Relaxed structures: WSi2

In strained WSi2, one W atom in 9 was replaced by Nb, Mo or Ta. All runs used one cell of 27 atoms, in which the atoms and the lattice normal to the strained plane relaxed.

WSi2 (I4/mmm), under -0.5% of biaxial strain in the (001) plane, relaxed in PBEsol (VASP):
{"group": "I4/mmm", "cell": {"a": 3.188, "c": 7.832}, "sites": [["Si", "4e", 0, 0, 0.3344], ["W", "2a", 0, 0, 0]]}

Nb substituting for W in WSi2 (I4/mmm), under -0.5% of biaxial strain in the (001) plane, 1 in 9, relaxed in PBEsol (VASP):
{"group": "I4/mmm", "cell": {"a": 9.563, "c": 7.876}, "sites": [["Nb", "2a", 0, 0, 0], ["Si", "4e", 0, 0, 0.3345], ["Si", "16m", 0.1673, 0.1673, 0.1662], ["Si", "16n", 0, 0.3331, 0.3342], ["W", "8h", 0.1669, 0.1669, 0.5], ["W", "8i", 0, 0.3343, 0]]}

Mo substituting for W in WSi2 (I4/mmm), under -0.5% of biaxial strain in the (001) plane, 1 in 9, relaxed in PBEsol (VASP):
{"group": "I4/mmm", "cell": {"a": 9.563, "c": 7.832}, "sites": [["Mo", "2a", 0, 0, 0], ["Si", "4e", 0, 0, 0.3344], ["Si", "16m", 0.1665, 0.1665, 0.1654], ["Si", "16n", 0, 0.3332, 0.3344], ["W", "8h", 0.1666, 0.1666, 0.5], ["W", "8i", 0, 0.3332, 0]]}

Ta substituting for W in WSi2 (I4/mmm), under -0.5% of biaxial strain in the (001) plane, 1 in 9, relaxed in PBEsol (VASP):
{"group": "I4/mmm", "cell": {"a": 9.563, "c": 7.874}, "sites": [["Si", "4e", 0, 0, 0.3344], ["Si", "16m", 0.1674, 0.1674, 0.1664], ["Si", "16n", 0, 0.3332, 0.3342], ["Ta", "2a", 0, 0, 0], ["W", "8h", 0.167, 0.167, 0.5], ["W", "8i", 0, 0.3343, 0]]}
